Trigonal Cd4ZnHgSe2Te4 from first principles

This crystal was modelled from Cd2ZnSeTe2 (P3m1; itself made from CdTe by substitution) by replacing 50% of the Zn by Mg in an ordered pattern, then replacing Mg by Hg.

We optimised the atoms and lattice with plane-wave PBEsol in GPAW, keeping the symmetry. For comparison we relaxed it with the machine-learned potential PET-OMAD-S.

Computing times, on virtual CPUs of a shared server
Method | k-points | One run
PBEsol (GPAW) | 7×7×1 | 2.6 min on 2 CPUs
PET-OMAD-S | n/a | under 1 s on 1 CPU
One run is the wall time to compute the 12-atom cell from scratch, at fixed geometry with those k-points, plus any analysis of its bands, orbitals and charges, which differs between methods.

The crystal is trigonal (P3m1). Its primitive cell in fractional coordinates:
a, b, c = 4.441, 4.441, 21.791 Å; α, β, γ = 90°, 90°, 120°
Hg 0 0 0.997
Zn 0.3333 0.6667 0.6738
Se 0 0 0.8742
Se 0.3333 0.6667 0.0341
Cd 0.6667 0.3333 0.8387
Cd 0 0 0.5056
Cd 0.6667 0.3333 0.3297
Cd 0.3333 0.6667 0.1543
Te 0.6667 0.3333 0.7096
Te 0.3333 0.6667 0.5532
Te 0 0 0.3778
Te 0.6667 0.3333 0.2021

Zn has 4 Te at 2.63 to 2.68 Å; Hg has 4 Se at 2.67 to 2.69 Å.

At 0 K, PET-OMAD-S finds no imaginary vibration in a supercell of 48 atoms.

Property | PBEsol | PET-OMAD-S
Formation energy (eV/atom) | −0.374 | −0.368
Volume per atom (Å³) | 31.01 | 31.23
Bulk modulus (GPa) | n/a | 44

It has no band gap in PBEsol.